Relaxed structures: In6P4SbAs

In In6P4SbAs, every In atom was replaced by Al or Ga. Each began in the structure of In6P4SbAs, and the atoms and the lattice relaxed within its symmetry.

Al6P4SbAs (Cm), relaxed in r2SCAN:
{"group": "Cm", "cell": {"a": 6.885, "b": 11.929, "c": 6.884, "beta": 109.43}, "sites": [["Al", "2a", 0.0005, 0, 0.4765], ["Al", "2a", 0.0234, 0.5, 0.0004], ["Al", "4b", 0.4908, 0.3193, 0.0077], ["Al", "4b", 0.4974, 0.1703, 0.5036], ["As", "2a", 0.1244, 0.5, 0.376], ["P", "4b", 0.1253, 0.3333, 0.8741], ["P", "4b", 0.1253, 0.1702, 0.3749], ["Sb", "2a", 0.124, 0, 0.8763]]}

Ga6P4SbAs (Cm), relaxed in r2SCAN:
{"group": "Cm", "cell": {"a": 6.855, "b": 11.872, "c": 6.854, "beta": 109.46}, "sites": [["As", "2a", 0.375, 0, 0.6247], ["Ga", "2a", 0.4777, 0, 0.0006], ["Ga", "2a", 0.4984, 0.5, 0.5221], ["Ga", "4b", 0.0026, 0.3294, 0.496], ["Ga", "4b", 0.0091, 0.1803, 0.9929], ["P", "4b", 0.3746, 0.1667, 0.1249], ["P", "4b", 0.3752, 0.3302, 0.6256], ["Sb", "2a", 0.3758, 0.5, 0.1237]]}

Ga6P4SbAs (Cm), held on the lattice of In6P4SbAs, relaxed in PBEsol:
{"group": "Cm", "cell": {"a": 7.368, "b": 12.767, "c": 7.365, "beta": 109.51}, "sites": [["As", "2a", 0.1263, 0.5, 0.3731], ["Ga", "2a", 0.0005, 0, 0.48], ["Ga", "2a", 0.0213, 0.5, 0.9985], ["Ga", "4b", 0.4919, 0.3206, 0.0071], ["Ga", "4b", 0.4979, 0.1717, 0.503], ["P", "4b", 0.123, 0.1691, 0.3736], ["P", "4b", 0.1255, 0.333, 0.8777], ["Sb", "2a", 0.1252, 0, 0.8758]]}

Ga6P4SbAs (Cm), held on the lattice of In6P4SbAs, relaxed in r2SCAN:
{"group": "Cm", "cell": {"a": 7.402, "b": 12.827, "c": 7.401, "beta": 109.47}, "sites": [["As", "2a", 0.1264, 0.5, 0.3729], ["Ga", "2a", 0.0001, 0, 0.4805], ["Ga", "2a", 0.0209, 0.5, 0.9987], ["Ga", "4b", 0.4922, 0.3208, 0.0069], ["Ga", "4b", 0.4981, 0.1717, 0.5027], ["P", "4b", 0.1228, 0.1692, 0.3735], ["P", "4b", 0.1256, 0.333, 0.878], ["Sb", "2a", 0.1252, 0, 0.8756]]}
